Relaxed structures: SnSiS2Se2

One point defect at a time was put into SnSiS2Se2: S vacancy (next to 2 Si and 1 Sn); S vacancy (next to 1 Si and 2 Sn); Se interstitial. The perfect cell has 24 atoms. Its lattice was held, and the atoms relaxed.

A neutral S vacancy (next to 2 Si and 1 Sn) in SnSiS2Se2 (Pm), 24-atom cell, relaxed in PBE+D3(BJ) (VASP):
23
Lattice="-5.8946 0 -6.1905 5.9382 0 -6.2351 5.9164 -7.1056 -0.0223" pbc="T T T"
S 4.435 -5.306 -10.094
Se 1.645 -3.39 -9.272
Se 1.497 0 -9.206
Si 5.963 -5.448 -8.323
Si 0.047 -1.658 -8.3
S 4.639 -3.676 -7.442
S -1.277 -3.429 -7.42
S -1.296 0 -7.298
Se 1.254 -5.53 -6.334
Se 7.5 -5.26 -6.346
Se 1.584 -1.846 -6.324
Sn 4.701 0 -5.811
Sn 5.849 -3.486 -5.171
Sn -0.067 -3.619 -5.149
Sn 0.126 0 -5.116
S 4.413 -1.8 -3.881
S 4.597 -5.375 -3.782
S -1.32 -1.73 -3.76
Se 1.623 -3.716 -3.06
Se 1.546 0 -2.908
Si 6.157 -5.024 -2.195
Si 0.24 -2.082 -2.173
Se 1.232 -1.575 -0.121

A neutral S vacancy (next to 1 Si and 2 Sn) in SnSiS2Se2 (Pm), 24-atom cell, relaxed in PBE+D3(BJ) (VASP):
23
Lattice="-5.8946 0 -6.1905 5.9382 0 -6.2351 5.9164 -7.1056 -0.0223" pbc="T T T"
Sn -0.123 -0.058 -11.33
S 4.494 -5.3 -10.229
Se 1.294 -3.615 -9.306
Se 1.453 -0.01 -9.205
Si 5.9 -5.307 -8.329
Si -0.054 -1.778 -8.313
Si 0.255 -5.292 -7.979
S 4.449 -3.515 -7.776
S 4.61 -7.097 -7.32
S -1.288 -3.58 -7.321
Se 7.45 -5.203 -6.442
Se 1.662 -1.872 -6.428
Se 1.694 -5.394 -6.158
Se 7.099 -2.003 -6.228
Sn 0.274 -0.022 -5.271
Sn 5.193 -3.794 -5.154
Sn 0.03 -3.531 -5.115
S -1.34 -1.6 -4.034
S 4.278 -1.641 -3.778
Se 1.521 -3.542 -2.952
Se 7.428 -7.043 -2.936
Si -0.064 -1.771 -2.093
S 4.585 -6.912 -1.32

A neutral Se interstitial in SnSiS2Se2 (Pm), 24-atom cell, relaxed in PBE+D3(BJ) (VASP):
25
Lattice="-5.8946 0 -6.1905 5.9382 0 -6.2351 5.9164 -7.1056 -0.0223" pbc="T T T"
Sn 0.013 -0.038 -11.331
S 4.502 -5.337 -10.245
Se 1.563 -3.522 -9.217
Se 1.511 -0.046 -9.199
Si 5.96 -5.31 -8.356
Si -0.104 -1.702 -8.217
S 4.596 -6.99 -7.536
S 4.656 -3.615 -7.524
S -1.497 -3.093 -7.265
S 4.457 -0.591 -7.094
Se 7.552 -5.333 -6.428
Se 1.541 -5.298 -6.282
Se -4.267 -1.751 -6.335
Se 1.523 -1.772 -6.34
Sn 5.872 -7.054 -5.296
Sn 6.02 -3.503 -5.265
Sn -0.189 -3.456 -5.198
S 4.278 -5.161 -4.652
S 4.528 -1.824 -3.937
S -1.432 -1.654 -3.893
Se 1.495 -3.574 -3.083
Se 1.57 -0.135 -3.077
Se 4.246 -5.933 -2.414
Si 6.502 -5.406 -2.154
Si 0.002 -1.892 -2.065
